Crystal record: Cr2FeGa (Immm)

Cr2FeGa was modelled from Cr2FeAl (Immm) by replacing Al by Ga.

We optimised the atoms and lattice with plane-wave r2SCAN in VASP, keeping the symmetry. We then ran RPA@r2SCAN (VASP) on the result. For comparison we relaxed it with PBEsol (VASP).

Computing times, on virtual CPUs of a shared Intel Xeon server
Method | k-points | One run
r2SCAN (VASP) | 13×13×13 | not given
r2SCAN (GPAW) | 13×13×13 | 5.5 min on 8 CPUs
PBEsol (VASP) | 13×13×13 | not given
RPA@r2SCAN (VASP) | n/a | not given
One run is the wall time to compute the 4-atom cell from scratch, at fixed geometry with those k-points, plus any analysis of its bands, orbitals and charges, which differs between methods. The RPA's time for a cell covers about twenty starts of its program, on the primitive cell and several k-meshes, which count as one run.

The properties listed below are for a state with no moment on Cr or Fe. The RPA's numerical error is about 5 meV per atom in a crystal with a clear gap and 15 in one without, or at times three times that, so it doesn't resolve smaller differences. Its formation energies count from magnetic elements whose own energies can be 0.1 to 0.2 eV per atom off. The density of states is a broadened average over interpolated bands, and can be 20% or more from the value at the Fermi level itself.

data_Cr2FeGa
_symmetry_space_group_name_H-M 'Immm'
_symmetry_Int_Tables_number 71
_cell_length_a 2.878
_cell_length_b 3.884
_cell_length_c 8.151
_cell_angle_alpha 90
_cell_angle_beta 90
_cell_angle_gamma 90
loop_
_atom_site_label
_atom_site_fract_x
_atom_site_fract_y
_atom_site_fract_z
Ga1 0 0.5 0
Cr1 0 0 0.242
Fe1 0.5 0 0

Property | Method and value
Formation energy (eV/atom) | r2SCAN gives 0.239, PBEsol gives −0.057, RPA@r2SCAN gives −0.036
Volume per atom (Å³) | r2SCAN gives 11.39, PBEsol gives 11.30
Density of states within 0.4 eV of E_F (states/eV per atom) | r2SCAN gives 0.78, PBEsol gives 0.89

It has no band gap in r2SCAN, and the states at the Fermi level are mainly Cr d and Fe d.

At 0 K, the machine-learned potential SevenNet-0 finds no imaginary vibration in a supercell of 64 atoms. In r2SCAN it is unstable against its elements.